Relaxed structures: MgZn5S5Te

One point defect at a time was put into MgZn5S5Te: S vacancy (site 1 of 5); Zn vacancy (site 2 of 5); Zn interstitial. The perfect cell has 48 atoms. Its lattice was held, and the atoms relaxed.

MgZn5S5Te (P3m1), relaxed in r2SCAN+D3(BJ)-ATM:
{"group": "P3m1", "cell": {"a": 3.912, "c": 19.258}, "sites": [["Mg", "1a", 0, 0, 0.0158], ["S", "1a", 0, 0, 0.3757], ["S", "1b", "1/3", "2/3", 0.2177], ["S", "1b", "1/3", "2/3", 0.5343], ["S", "1c", "2/3", "1/3", 0.0594], ["S", "1c", "2/3", "1/3", 0.6921], ["Te", "1a", 0, 0, 0.8717], ["Zn", "1a", 0, 0, 0.497], ["Zn", "1b", "1/3", "2/3", 0.3387], ["Zn", "1b", "1/3", "2/3", 0.6555], ["Zn", "1c", "2/3", "1/3", 0.1806], ["Zn", "1c", "2/3", "1/3", 0.8116]]}

A neutral S vacancy (site 1 of 5) in MgZn5S5Te (P3m1), 48-atom cell, relaxed in r2SCAN:
{"group": "P3m1", "cell": {"a": 7.856, "c": 19.333}, "sites": [["Mg", "1c", "2/3", "1/3", 0.9842], ["Mg", "3d", 0.1565, 0.313, 0.9765], ["S", "1a", 0, 0, 0.3063], ["S", "1b", "1/3", "2/3", 0.4656], ["S", "1b", "1/3", "2/3", 0.7834], ["S", "1c", "2/3", "1/3", 0.6282], ["S", "3d", 0.0005, 0.5003, 0.9408], ["S", "3d", 0.0014, 0.5007, 0.3052], ["S", "3d", 0.1664, 0.3328, 0.6253], ["S", "3d", 0.3252, 0.1626, 0.7871], ["S", "3d", 0.3345, 0.1673, 0.4653], ["Te", "1c", "2/3", "1/3", 0.1282], ["Te", "3d", 0.1651, 0.3303, 0.123], ["Zn", "1a", 0, 0, 0.1866], ["Zn", "1a", 0, 0, 0.8462], ["Zn", "1b", "1/3", "2/3", 0.3443], ["Zn", "1b", "1/3", "2/3", 0.6625], ["Zn", "1c", "2/3", "1/3", 0.5059], ["Zn", "3d", 0.0035, 0.5017, 0.1848], ["Zn", "3d", 0.1663, 0.3325, 0.5036], ["Zn", "3d", 0.3295, 0.1648, 0.6652], ["Zn", "3d", 0.3344, 0.1672, 0.3435], ["Zn", "3d", 0.5018, 0.0036, 0.8192]]}

A neutral S vacancy (site 1 of 5) in MgZn5S5Te (P3m1), 48-atom cell, relaxed in PBEsol:
{"group": "P3m1", "cell": {"a": 7.803, "c": 19.25}, "sites": [["Mg", "1c", "2/3", "1/3", 0.9847], ["Mg", "3d", 0.1531, 0.3062, 0.976], ["S", "1a", 0, 0, 0.3067], ["S", "1b", "1/3", "2/3", 0.4659], ["S", "1b", "1/3", "2/3", 0.7831], ["S", "1c", "2/3", "1/3", 0.6283], ["S", "3d", 0.0016, 0.5008, 0.3055], ["S", "3d", 0.0016, 0.5008, 0.9407], ["S", "3d", 0.1664, 0.3327, 0.6253], ["S", "3d", 0.3254, 0.1627, 0.7868], ["S", "3d", 0.3346, 0.1673, 0.4655], ["Te", "1c", "2/3", "1/3", 0.129], ["Te", "3d", 0.1649, 0.3297, 0.1229], ["Zn", "1a", 0, 0, 0.1873], ["Zn", "1a", 0, 0, 0.8423], ["Zn", "1b", "1/3", "2/3", 0.3446], ["Zn", "1b", "1/3", "2/3", 0.6624], ["Zn", "1c", "2/3", "1/3", 0.5059], ["Zn", "3d", 0.0044, 0.5022, 0.1854], ["Zn", "3d", 0.1662, 0.3324, 0.5036], ["Zn", "3d", 0.3296, 0.1648, 0.665], ["Zn", "3d", 0.3345, 0.1673, 0.3437], ["Zn", "3d", 0.5013, 0.0027, 0.8197]]}

A neutral S vacancy (site 1 of 5) in MgZn5S5Te (P3m1), 48-atom cell, relaxed in r2SCAN+D3(BJ)-ATM:
{"group": "P3m1", "cell": {"a": 7.824, "c": 19.258}, "sites": [["Mg", "1c", "2/3", "1/3", 0.9844], ["Mg", "3d", 0.1554, 0.3109, 0.9761], ["S", "1a", 0, 0, 0.3063], ["S", "1b", "1/3", "2/3", 0.4657], ["S", "1b", "1/3", "2/3", 0.7835], ["S", "1c", "2/3", "1/3", 0.6285], ["S", "3d", 0.0008, 0.5004, 0.941], ["S", "3d", 0.0015, 0.5008, 0.3051], ["S", "3d", 0.1664, 0.3327, 0.6254], ["S", "3d", 0.3245, 0.1622, 0.7874], ["S", "3d", 0.3346, 0.1673, 0.4653], ["Te", "1c", "2/3", "1/3", 0.1282], ["Te", "3d", 0.165, 0.3301, 0.1225], ["Zn", "1a", 0, 0, 0.1866], ["Zn", "1a", 0, 0, 0.8467], ["Zn", "1b", "1/3", "2/3", 0.3443], ["Zn", "1b", "1/3", "2/3", 0.6625], ["Zn", "1c", "2/3", "1/3", 0.5061], ["Zn", "3d", 0.004, 0.502, 0.1847], ["Zn", "3d", 0.1662, 0.3325, 0.5036], ["Zn", "3d", 0.3293, 0.1647, 0.6654], ["Zn", "3d", 0.3345, 0.1673, 0.3434], ["Zn", "3d", 0.5018, 0.0035, 0.8193]]}

A neutral Zn vacancy (site 2 of 5) in MgZn5S5Te (P3m1), 48-atom cell, spin-polarized, relaxed in r2SCAN:
{"group": "P3m1", "cell": {"a": 7.856, "c": 19.333}, "sites": [["Mg", "1b", "1/3", "2/3", 0.9796], ["Mg", "3d", 0.3336, 0.1668, 0.9809], ["S", "1a", 0, 0, 0.4653], ["S", "1a", 0, 0, 0.7813], ["S", "1b", "1/3", "2/3", 0.6244], ["S", "1c", "2/3", "1/3", 0.311], ["S", "1c", "2/3", "1/3", 0.9399], ["S", "3d", 0.0001, 0.5, 0.7819], ["S", "3d", 0.1663, 0.3326, 0.9398], ["S", "3d", 0.1663, 0.3326, 0.3107], ["S", "3d", 0.334, 0.167, 0.6242], ["S", "3d", 0.5003, 0.0007, 0.4665], ["Te", "1b", "1/3", "2/3", 0.1272], ["Te", "3d", 0.3328, 0.1664, 0.1287], ["Zn", "1a", 0, 0, 0.6578], ["Zn", "1b", "1/3", "2/3", 0.5016], ["Zn", "1c", "2/3", "1/3", 0.1955], ["Zn", "1c", "2/3", "1/3", 0.8166], ["Zn", "3d", 0.0112, 0.5056, 0.3455], ["Zn", "3d", 0.1663, 0.3327, 0.8165], ["Zn", "3d", 0.1678, 0.3357, 0.1973], ["Zn", "3d", 0.3244, 0.1622, 0.5006], ["Zn", "3d", 0.5003, 0.0006, 0.6588]]}

A neutral Zn vacancy (site 2 of 5) in MgZn5S5Te (P3m1), 48-atom cell, spin-polarized, relaxed in PBEsol:
{"group": "P3m1", "cell": {"a": 7.803, "c": 19.25}, "sites": [["Mg", "1b", "1/3", "2/3", 0.9802], ["Mg", "3d", 0.3336, 0.1668, 0.9814], ["S", "1a", 0, 0, 0.4633], ["S", "1a", 0, 0, 0.7807], ["S", "1b", "1/3", "2/3", 0.624], ["S", "1c", "2/3", "1/3", 0.3119], ["S", "1c", "2/3", "1/3", 0.9389], ["S", "3d", 0.0001, 0.5, 0.7811], ["S", "3d", 0.1642, 0.3284, 0.3122], ["S", "3d", 0.1663, 0.3326, 0.9388], ["S", "3d", 0.3337, 0.1669, 0.6237], ["S", "3d", 0.5004, 0.0009, 0.4665], ["Te", "1b", "1/3", "2/3", 0.1281], ["Te", "3d", 0.3323, 0.1662, 0.1293], ["Zn", "1a", 0, 0, 0.6578], ["Zn", "1b", "1/3", "2/3", 0.5015], ["Zn", "1c", "2/3", "1/3", 0.1964], ["Zn", "1c", "2/3", "1/3", 0.8161], ["Zn", "3d", 0.0121, 0.506, 0.3455], ["Zn", "3d", 0.1664, 0.3328, 0.816], ["Zn", "3d", 0.1679, 0.3358, 0.1987], ["Zn", "3d", 0.3237, 0.1618, 0.5004], ["Zn", "3d", 0.5003, 0.0006, 0.6585]]}

A neutral Zn vacancy (site 2 of 5) in MgZn5S5Te (P3m1), 48-atom cell, spin-polarized, relaxed in r2SCAN+D3(BJ)-ATM:
{"group": "P3m1", "cell": {"a": 7.824, "c": 19.258}, "sites": [["Mg", "1b", "1/3", "2/3", 0.98], ["Mg", "3d", 0.3336, 0.1668, 0.981], ["S", "1a", 0, 0, 0.4643], ["S", "1a", 0, 0, 0.7814], ["S", "1b", "1/3", "2/3", 0.6244], ["S", "1c", "2/3", "1/3", 0.3111], ["S", "1c", "2/3", "1/3", 0.9399], ["S", "3d", 0, 0.5, 0.7818], ["S", "3d", 0.1651, 0.3303, 0.3112], ["S", "3d", 0.1664, 0.3327, 0.9398], ["S", "3d", 0.3338, 0.1669, 0.6241], ["S", "3d", 0.5004, 0.0008, 0.4666], ["Te", "1b", "1/3", "2/3", 0.1274], ["Te", "3d", 0.3327, 0.1663, 0.1285], ["Zn", "1a", 0, 0, 0.6579], ["Zn", "1b", "1/3", "2/3", 0.5016], ["Zn", "1c", "2/3", "1/3", 0.1955], ["Zn", "1c", "2/3", "1/3", 0.8166], ["Zn", "3d", 0.0114, 0.5057, 0.3454], ["Zn", "3d", 0.1664, 0.3328, 0.8165], ["Zn", "3d", 0.1676, 0.3353, 0.1977], ["Zn", "3d", 0.324, 0.162, 0.5004], ["Zn", "3d", 0.5003, 0.0007, 0.6587]]}

A neutral Zn interstitial in MgZn5S5Te (P3m1), 48-atom cell, relaxed in r2SCAN:
{"group": "P3m1", "cell": {"a": 7.856, "c": 19.333}, "sites": [["Mg", "1b", "1/3", "2/3", 0.9776], ["Mg", "3d", 0.3217, 0.1608, 0.9804], ["S", "1a", 0, 0, 0.4643], ["S", "1a", 0, 0, 0.7796], ["S", "1b", "1/3", "2/3", 0.6261], ["S", "1c", "2/3", "1/3", 0.3226], ["S", "1c", "2/3", "1/3", 0.9427], ["S", "3d", 0.0033, 0.5016, 0.4677], ["S", "3d", 0.1674, 0.3347, 0.3074], ["S", "3d", 0.1696, 0.3393, 0.9339], ["S", "3d", 0.3328, 0.1664, 0.6229], ["S", "3d", 0.5019, 0.0037, 0.7799], ["Te", "1b", "1/3", "2/3", 0.1236], ["Te", "3d", 0.3543, 0.1771, 0.1333], ["Zn", "1a", 0, 0, 0.0671], ["Zn", "1a", 0, 0, 0.3439], ["Zn", "1a", 0, 0, 0.6598], ["Zn", "1b", "1/3", "2/3", 0.5064], ["Zn", "1c", "2/3", "1/3", 0.2078], ["Zn", "1c", "2/3", "1/3", 0.8215], ["Zn", "3d", 0.0082, 0.5041, 0.3479], ["Zn", "3d", 0.168, 0.3359, 0.8144], ["Zn", "3d", 0.1685, 0.3369, 0.1874], ["Zn", "3d", 0.3326, 0.1663, 0.5027], ["Zn", "3d", 0.5013, 0.0025, 0.66]]}

A neutral Zn interstitial in MgZn5S5Te (P3m1), 48-atom cell, relaxed in PBEsol:
{"group": "P3m1", "cell": {"a": 7.803, "c": 19.25}, "sites": [["Mg", "1b", "1/3", "2/3", 0.9778], ["Mg", "3d", 0.3234, 0.1617, 0.9811], ["S", "1a", 0, 0, 0.4642], ["S", "1a", 0, 0, 0.7792], ["S", "1b", "1/3", "2/3", 0.6263], ["S", "1c", "2/3", "1/3", 0.3251], ["S", "1c", "2/3", "1/3", 0.9416], ["S", "3d", 0.0038, 0.5019, 0.4678], ["S", "3d", 0.1672, 0.3344, 0.307], ["S", "3d", 0.1689, 0.3378, 0.9336], ["S", "3d", 0.3328, 0.1664, 0.6227], ["S", "3d", 0.5018, 0.0036, 0.7796], ["Te", "1b", "1/3", "2/3", 0.1235], ["Te", "3d", 0.3579, 0.1789, 0.1333], ["Zn", "1a", 0, 0, 0.0683], ["Zn", "1a", 0, 0, 0.3438], ["Zn", "1a", 0, 0, 0.6595], ["Zn", "1b", "1/3", "2/3", 0.5067], ["Zn", "1c", "2/3", "1/3", 0.2106], ["Zn", "1c", "2/3", "1/3", 0.8208], ["Zn", "3d", 0.0097, 0.5048, 0.3479], ["Zn", "3d", 0.1678, 0.3356, 0.1871], ["Zn", "3d", 0.1678, 0.3356, 0.8141], ["Zn", "3d", 0.3326, 0.1663, 0.5024], ["Zn", "3d", 0.5013, 0.0026, 0.6598]]}

A neutral Zn interstitial in MgZn5S5Te (P3m1), 48-atom cell, relaxed in r2SCAN+D3(BJ)-ATM:
{"group": "P3m1", "cell": {"a": 7.824, "c": 19.258}, "sites": [["Mg", "1b", "1/3", "2/3", 0.9776], ["Mg", "3d", 0.322, 0.161, 0.9807], ["S", "1a", 0, 0, 0.4642], ["S", "1a", 0, 0, 0.7796], ["S", "1b", "1/3", "2/3", 0.6263], ["S", "1c", "2/3", "1/3", 0.3232], ["S", "1c", "2/3", "1/3", 0.9428], ["S", "3d", 0.0035, 0.5017, 0.4677], ["S", "3d", 0.1673, 0.3347, 0.3072], ["S", "3d", 0.1695, 0.339, 0.9341], ["S", "3d", 0.3328, 0.1664, 0.6229], ["S", "3d", 0.5019, 0.0038, 0.78], ["Te", "1b", "1/3", "2/3", 0.1232], ["Te", "3d", 0.3552, 0.1776, 0.1331], ["Zn", "1a", 0, 0, 0.0674], ["Zn", "1a", 0, 0, 0.3436], ["Zn", "1a", 0, 0, 0.6598], ["Zn", "1b", "1/3", "2/3", 0.5065], ["Zn", "1c", "2/3", "1/3", 0.2084], ["Zn", "1c", "2/3", "1/3", 0.8217], ["Zn", "3d", 0.0086, 0.5043, 0.3478], ["Zn", "3d", 0.1679, 0.3358, 0.8144], ["Zn", "3d", 0.1684, 0.3368, 0.1872], ["Zn", "3d", 0.3325, 0.1663, 0.5025], ["Zn", "3d", 0.5013, 0.0027, 0.66]]}
